Relaxed structures: RuCoNiAl

In RuCoNiAl, every Co atom was replaced by Rh or W. Each began in the structure of RuCoNiAl, and the atoms and the lattice relaxed within its symmetry.

RuCoNiAl (F-43m), spin-polarized, relaxed in PBEsol (VASP):
{"group": "F-43m", "cell": {"a": 5.745}, "sites": [["Al", "4a", 0, 0, 0], ["Co", "4c", 0.25, 0.25, 0.25], ["Ni", "4b", 0, 0, 0.5], ["Ru", "4d", 0.25, 0.25, 0.75]]}

RuRhNiAl (F-43m), spin-polarized, relaxed in PBE (GPAW) (doubtful):
{"group": "F-43m", "cell": {"a": 5.952}, "sites": [["Al", "4a", 0, 0, 0], ["Ni", "4b", 0, 0, 0.5], ["Rh", "4c", 0.25, 0.25, 0.25], ["Ru", "4d", 0.25, 0.25, 0.75]]}

RuWNiAl (F-43m), unstable to distortion according to a learned potential, relaxed in PBE (GPAW):
{"group": "F-43m", "cell": {"a": 6.022}, "sites": [["Al", "4a", 0, 0, 0], ["Ni", "4b", 0, 0, 0.5], ["Ru", "4d", 0.25, 0.25, 0.75], ["W", "4c", 0.25, 0.25, 0.25]]}

RuWNiAl (F-43m), held on the lattice of RuCoNiAl, spin-polarized, relaxed in PBEsol (VASP):
{"group": "F-43m", "cell": {"a": 5.745}, "sites": [["Al", "4a", 0, 0, 0], ["Ni", "4b", 0, 0, 0.5], ["Ru", "4d", 0.25, 0.25, 0.75], ["W", "4c", 0.25, 0.25, 0.25]]}

RuWNiAl (F-43m), held on the lattice of RuCoNiAl, spin-polarized, relaxed in PBE (GPAW):
{"group": "F-43m", "cell": {"a": 5.824}, "sites": [["Al", "4a", 0, 0, 0], ["Ni", "4b", 0, 0, 0.5], ["Ru", "4d", 0.25, 0.25, 0.75], ["W", "4c", 0.25, 0.25, 0.25]]}
